Relaxed structures: Ca3SiO5

One point defect at a time was put into Ca3SiO5: O vacancy (site 3 of 3); Si vacancy; Ca vacancy. The perfect cell has 36 atoms. Its lattice was held, and the atoms relaxed.

Ca3SiO5 (P63mc), relaxed in HSE06:
{"group": "P6_3mc", "cell": {"a": 7.191, "c": 5.495}, "sites": [["Ca", "6c", 0.1509, 0.3017, 0.5028], ["O", "2a", 0, 0, 0.2611], ["O", "2b", "1/3", "2/3", 0.6675], ["O", "6c", 0.2096, 0.4193, 0.0673], ["Si", "2b", "1/3", "2/3", 0.9684]]}

Ca3SiO5 (P63mc), relaxed in PBEsol:
{"group": "P6_3mc", "cell": {"a": 7.164, "c": 5.449}, "sites": [["Ca", "6c", 0.151, 0.302, 0.9971], ["O", "2a", 0, 0, 0.2395], ["O", "2b", "1/3", "2/3", 0.8367], ["O", "6c", 0.2085, 0.4169, 0.4313], ["Si", "2b", "1/3", "2/3", 0.5317]]}

Ca3SiO5 (P63mc), relaxed in r2SCAN+D3(BJ)-ATM:
{"group": "P6_3mc", "cell": {"a": 7.176, "c": 5.437}, "sites": [["Ca", "6c", 0.1513, 0.3026, 0.0043], ["O", "2a", 0, 0, 0.2614], ["O", "2b", "1/3", "2/3", 0.1636], ["O", "6c", 0.2093, 0.4187, 0.5672], ["Si", "2b", "1/3", "2/3", 0.4678]]}

A neutral O vacancy (site 3 of 3) in Ca3SiO5 (P63mc), 36-atom cell, relaxed in HSE06:
35
Lattice="7.1908 0 0 -3.5954 6.2274 0 0 0 10.9902" pbc="T T T"
Ca 0.038 1.871 0.012
Ca 1.994 5.259 0.012
Si 3.61 2.068 0.173
O -3.466 6.153 1.331
O 3.552 2.101 1.826
O -0.033 2.636 2.374
O 1.295 4.938 2.374
Ca 5.548 0.949 2.722
Ca 1.623 0.976 2.762
Ca 3.561 4.334 2.762
Si -0.126 4.224 2.909
O -3.587 6.223 4.049
O 0.008 4.147 4.592
O 2.251 1.31 5.148
O 4.919 1.311 5.1
O 3.586 3.622 5.148
Ca -0.014 1.895 5.47
Ca -1.964 5.285 5.481
Ca 1.947 5.292 5.47
Si 3.595 2.076 5.673
O 7.184 0.004 6.806
O 3.612 2.066 7.326
O -0.01 2.616 7.854
O -1.345 4.928 7.939
O 1.325 4.928 7.854
Ca 5.568 0.937 8.24
Ca 1.621 0.954 8.202
Ca 3.58 4.346 8.202
Si 0.008 4.147 8.419
O 7.186 0.003 9.558
O 0.052 4.122 10.072
O 2.297 1.291 10.578
O 3.626 3.593 10.578
O 4.969 1.283 10.708
Ca -1.946 5.275 10.866

A neutral O vacancy (site 3 of 3) in Ca3SiO5 (P63mc), 36-atom cell, relaxed in PBEsol:
35
Lattice="7.1641 0 0 -3.5821 6.2043 0 0 0 10.8986" pbc="T T T"
Ca 0.042 1.864 0.012
Ca 1.988 5.236 0.012
Si 3.599 2.059 0.173
O -3.447 6.126 1.325
O 3.54 2.092 1.834
O -0.032 2.613 2.346
O 1.303 4.925 2.346
Ca 5.526 0.946 2.694
Ca 1.618 0.973 2.741
Ca 3.548 4.316 2.741
Si -0.137 4.215 2.878
O -3.574 6.199 4.018
O 0.001 4.135 4.571
O 4.91 1.301 5.041
O 2.227 1.3 5.101
O 3.57 3.626 5.101
Ca -0.018 1.891 5.422
Ca -1.958 5.267 5.44
Ca 1.935 5.274 5.422
Si 3.58 2.069 5.625
O 7.152 0.007 6.753
O 3.602 2.057 7.287
O -0.011 2.592 7.779
O 1.332 4.918 7.779
O -1.353 4.918 7.865
Ca 1.616 0.952 8.131
Ca 3.566 4.329 8.131
Ca 5.546 0.934 8.176
Si 0.008 4.132 8.348
O 7.161 0.002 9.482
O 0.053 4.105 10.009
O 2.279 1.277 10.48
O 3.615 3.592 10.48
O 4.967 1.268 10.617
Ca -1.935 5.253 10.776

A neutral O vacancy (site 3 of 3) in Ca3SiO5 (P63mc), 36-atom cell, relaxed in r2SCAN:
35
Lattice="7.1934 0 0 -3.5967 6.2297 0 0 0 10.9285" pbc="T T T"
Ca 0.042 1.873 0.007
Ca 1.995 5.257 0.007
Si 3.613 2.067 0.174
O -3.465 6.154 1.323
O 3.553 2.102 1.828
O -0.028 2.634 2.365
O 1.302 4.937 2.365
Ca 5.549 0.949 2.696
Ca 1.628 0.976 2.744
Ca 3.565 4.331 2.744
Si -0.131 4.229 2.889
O -3.587 6.224 4.026
O 0.001 4.153 4.577
O 2.247 1.311 5.126
O 4.919 1.313 5.064
O 3.585 3.628 5.126
Ca -0.018 1.9 5.431
Ca 1.942 5.295 5.431
Ca -1.964 5.287 5.454
Si 3.595 2.078 5.644
O 7.181 0.007 6.768
O 3.617 2.065 7.299
O -0.012 2.617 7.807
O 1.325 4.932 7.807
O -1.349 4.932 7.899
Ca 1.623 0.958 8.149
Ca 3.578 4.345 8.149
Ca 5.566 0.94 8.192
Si 0.007 4.149 8.372
O 7.188 0.003 9.504
O 0.056 4.121 10.026
O 2.299 1.289 10.516
O 3.63 3.594 10.516
O 4.976 1.28 10.655
Ca -1.941 5.274 10.797

A neutral O vacancy (site 3 of 3) in Ca3SiO5 (P63mc), 36-atom cell, relaxed in r2SCAN+D3(BJ)-ATM:
35
Lattice="7.1761 0 0 -3.5881 6.2147 0 0 0 10.8744" pbc="T T T"
Ca 0.044 1.869 0.006
Ca 1.991 5.241 0.006
Si 3.606 2.061 0.174
O -3.454 6.138 1.316
O 3.546 2.096 1.827
O -0.029 2.627 2.352
O 1.299 4.926 2.352
Ca 5.536 0.947 2.677
Ca 1.628 0.973 2.73
Ca 3.56 4.318 2.73
Si -0.135 4.221 2.872
O -3.579 6.209 4.006
O -0.005 4.146 4.558
O 4.907 1.31 5.035
O 2.238 1.308 5.103
O 3.574 3.622 5.103
Ca -0.02 1.899 5.401
Ca -1.959 5.274 5.428
Ca 1.933 5.283 5.401
Si 3.585 2.073 5.618
O 7.162 0.008 6.734
O 3.609 2.059 7.272
O -0.013 2.609 7.767
O 1.322 4.921 7.767
O -1.348 4.921 7.859
Ca 1.62 0.957 8.105
Ca 3.569 4.333 8.105
Ca 5.551 0.938 8.153
Si 0.007 4.139 8.331
O 7.172 0.002 9.457
O 0.057 4.11 9.983
O 2.294 1.283 10.462
O 3.624 3.586 10.462
O 4.968 1.275 10.604
Ca -1.932 5.259 10.745

A neutral Si vacancy in Ca3SiO5 (P63mc), 36-atom cell, spin-polarized, relaxed in HSE06:
{"group": "P3m1", "cell": {"a": 7.191, "c": 10.99}, "sites": [["Ca", "3d", 0.1539, 0.3078, 0.9908], ["Ca", "3d", 0.164, 0.3279, 0.5007], ["Ca", "3d", 0.3074, 0.1537, 0.7469], ["Ca", "3d", 0.3209, 0.1604, 0.2565], ["O", "1a", 0, 0, 0.1286], ["O", "1a", 0, 0, 0.3809], ["O", "1a", 0, 0, 0.6087], ["O", "1a", 0, 0, 0.8635], ["O", "1b", "1/3", "2/3", 0.4641], ["O", "1b", "1/3", "2/3", 0.9183], ["O", "1c", "2/3", "1/3", 0.1619], ["O", "1c", "2/3", "1/3", 0.6678], ["O", "3d", 0.1831, 0.3661, 0.1961], ["O", "3d", 0.2081, 0.4163, 0.7237], ["O", "3d", 0.4197, 0.2099, 0.9604], ["O", "3d", 0.4199, 0.21, 0.4683], ["Si", "1b", "1/3", "2/3", 0.7677], ["Si", "1c", "2/3", "1/3", 0.0107], ["Si", "1c", "2/3", "1/3", 0.5172]]}

A neutral Si vacancy in Ca3SiO5 (P63mc), 36-atom cell, spin-polarized, relaxed in PBEsol (doubtful):
{"group": "P3m1", "cell": {"a": 7.164, "c": 10.899}, "sites": [["Ca", "3d", 0.1564, 0.3129, 0.9924], ["Ca", "3d", 0.1607, 0.3214, 0.4994], ["Ca", "3d", 0.3099, 0.1549, 0.7471], ["Ca", "3d", 0.3196, 0.1598, 0.2571], ["O", "1a", 0, 0, 0.1211], ["O", "1a", 0, 0, 0.3812], ["O", "1a", 0, 0, 0.6163], ["O", "1a", 0, 0, 0.8611], ["O", "1b", "1/3", "2/3", 0.4617], ["O", "1b", "1/3", "2/3", 0.9168], ["O", "1c", "2/3", "1/3", 0.1639], ["O", "1c", "2/3", "1/3", 0.6734], ["O", "3d", 0.1797, 0.3593, 0.1958], ["O", "3d", 0.2072, 0.4143, 0.7192], ["O", "3d", 0.4171, 0.2086, 0.9595], ["O", "3d", 0.4172, 0.2086, 0.4721], ["Si", "1b", "1/3", "2/3", 0.7642], ["Si", "1c", "2/3", "1/3", 0.0112], ["Si", "1c", "2/3", "1/3", 0.5208]]}

A neutral Si vacancy in Ca3SiO5 (P63mc), 36-atom cell, spin-polarized, relaxed in r2SCAN+D3(BJ)-ATM:
{"group": "P3m1", "cell": {"a": 7.176, "c": 10.874}, "sites": [["Ca", "3d", 0.1552, 0.3104, 0.9927], ["Ca", "3d", 0.162, 0.3241, 0.4975], ["Ca", "3d", 0.3079, 0.1539, 0.7459], ["Ca", "3d", 0.3211, 0.1606, 0.2558], ["O", "1a", 0, 0, 0.1266], ["O", "1a", 0, 0, 0.3782], ["O", "1a", 0, 0, 0.6115], ["O", "1a", 0, 0, 0.8635], ["O", "1b", "1/3", "2/3", 0.4584], ["O", "1b", "1/3", "2/3", 0.9174], ["O", "1c", "2/3", "1/3", 0.1639], ["O", "1c", "2/3", "1/3", 0.6716], ["O", "3d", 0.186, 0.372, 0.2001], ["O", "3d", 0.2081, 0.4163, 0.72], ["O", "3d", 0.4187, 0.2094, 0.9612], ["O", "3d", 0.4191, 0.2095, 0.4707], ["Si", "1b", "1/3", "2/3", 0.7653], ["Si", "1c", "2/3", "1/3", 0.0115], ["Si", "1c", "2/3", "1/3", 0.5196]]}

A neutral Ca vacancy in Ca3SiO5 (P63mc), 36-atom cell, spin-polarized, relaxed in HSE06:
35
Lattice="7.1908 0 0 -3.5954 6.2274 0 0 0 10.9902" pbc="T T T"
Si 3.469 2.149 0.148
O 7.029 0.094 1.402
O 3.643 2.048 1.804
O -0.067 2.646 2.374
O 1.27 4.963 2.374
Ca 1.683 0.919 2.528
Ca 3.641 4.31 2.528
Ca 5.421 1.022 2.895
O -1.376 4.946 2.881
Si 0.021 4.139 3.028
O 7.154 0.021 3.933
O 0.228 4.02 4.67
O 2.364 1.243 5.026
O 3.701 3.558 5.026
O 5.022 1.252 5.324
Ca -1.806 5.194 5.369
Ca 0.16 1.855 5.518
Ca 2.069 5.161 5.518
Si 3.629 2.056 5.662
O -3.491 6.167 6.891
O 3.508 2.126 7.312
O 0.053 2.563 7.766
O -1.262 4.88 7.78
O 1.403 4.9 7.766
Ca 5.467 0.995 8.062
Si 0.077 4.107 8.32
Ca 1.75 0.878 8.43
Ca 3.71 4.273 8.43
O 7.053 0.08 9.397
O 0.144 4.068 9.948
O 4.759 1.404 10.426
O 2.067 1.431 10.741
O 3.39 3.722 10.741
Ca -0.143 2.071 10.974
Ca 1.73 5.315 10.974

A neutral Ca vacancy in Ca3SiO5 (P63mc), 36-atom cell, spin-polarized, relaxed in PBEsol (doubtful):
35
Lattice="7.1641 0 0 -3.5821 6.2043 0 0 0 10.8986" pbc="T T T"
Si 3.46 2.139 0.145
O 6.982 0.105 1.384
O 3.651 2.028 1.803
O -0.058 2.614 2.38
O 1.289 4.948 2.38
Ca 1.673 0.915 2.469
Ca 3.626 4.298 2.469
O -1.385 4.936 2.838
Ca 5.415 1.01 2.873
Si 0.019 4.125 3.013
O 7.142 0.013 3.948
O 0.2 4.021 4.669
O 2.346 1.232 4.956
O 3.688 3.556 4.956
O 5.021 1.237 5.29
Ca -1.802 5.176 5.315
Ca 0.167 1.865 5.463
Ca 2.05 5.127 5.463
Si 3.613 2.05 5.607
O -3.474 6.142 6.773
O 3.482 2.126 7.266
O 0.058 2.535 7.702
O -1.271 4.87 7.717
O 1.416 4.886 7.702
Ca 5.449 0.99 7.988
Si 0.078 4.091 8.26
Ca 1.736 0.873 8.376
Ca 3.694 4.264 8.376
O 7.022 0.082 9.337
O 0.147 4.051 9.896
O 4.737 1.401 10.293
O 2.042 1.418 10.669
O 3.375 3.727 10.669
Ca -0.156 2.028 10.878
Ca 1.747 5.325 10.878

A neutral Ca vacancy in Ca3SiO5 (P63mc), 36-atom cell, spin-polarized, relaxed in r2SCAN:
35
Lattice="7.1934 0 0 -3.5967 6.2297 0 0 0 10.9285" pbc="T T T"
Si 3.468 2.151 0.146
O 7.007 0.107 1.38
O 3.666 2.036 1.796
O -0.058 2.637 2.385
O 1.284 4.961 2.385
Ca 1.683 0.918 2.481
Ca 3.643 4.313 2.481
O -1.375 4.947 2.844
Ca 5.43 1.018 2.887
Si 0.021 4.141 3.018
O 7.171 0.013 3.938
O 0.209 4.032 4.667
O 2.372 1.241 4.976
O 3.708 3.555 4.976
O 5.034 1.247 5.313
Ca -1.807 5.197 5.331
Ca 0.171 1.863 5.478
Ca 2.069 5.15 5.478
Si 3.632 2.056 5.623
O -3.483 6.164 6.823
O 3.497 2.134 7.274
O 0.062 2.556 7.737
O -1.26 4.88 7.73
O 1.414 4.898 7.737
Ca 5.469 0.996 8.004
Si 0.079 4.108 8.282
Ca 1.752 0.873 8.393
Ca 3.716 4.276 8.393
O 7.053 0.081 9.37
O 0.127 4.08 9.914
O 4.739 1.417 10.324
O 2.054 1.438 10.701
O 3.379 3.732 10.701
Ca -0.161 2.057 10.906
Ca 1.735 5.341 10.906

A neutral Ca vacancy in Ca3SiO5 (P63mc), 36-atom cell, spin-polarized, relaxed in r2SCAN+D3(BJ)-ATM:
35
Lattice="7.1761 0 0 -3.5881 6.2147 0 0 0 10.8744" pbc="T T T"
Si 3.457 2.147 0.145
O 6.987 0.109 1.368
O 3.665 2.027 1.79
O -0.055 2.627 2.374
O 1.286 4.949 2.374
Ca 1.682 0.915 2.461
Ca 3.637 4.3 2.461
O -1.371 4.935 2.82
Ca 5.417 1.016 2.879
Si 0.023 4.13 3.003
O 7.157 0.011 3.916
O 0.207 4.024 4.651
O 2.37 1.235 4.939
O 3.703 3.545 4.939
O 5.026 1.241 5.295
Ca -1.802 5.184 5.303
Ca 0.176 1.856 5.449
Ca 2.068 5.134 5.449
Si 3.624 2.051 5.592
O -3.472 6.148 6.79
O 3.481 2.133 7.24
O 0.065 2.547 7.708
O -1.256 4.868 7.683
O 1.415 4.885 7.708
Ca 5.456 0.993 7.96
Si 0.077 4.099 8.245
Ca 1.75 0.869 8.356
Ca 3.711 4.265 8.356
O 7.035 0.081 9.332
O 0.108 4.081 9.876
O 4.721 1.417 10.257
O 2.043 1.434 10.657
O 3.368 3.728 10.657
Ca -0.17 2.056 10.851
Ca 1.723 5.334 10.851
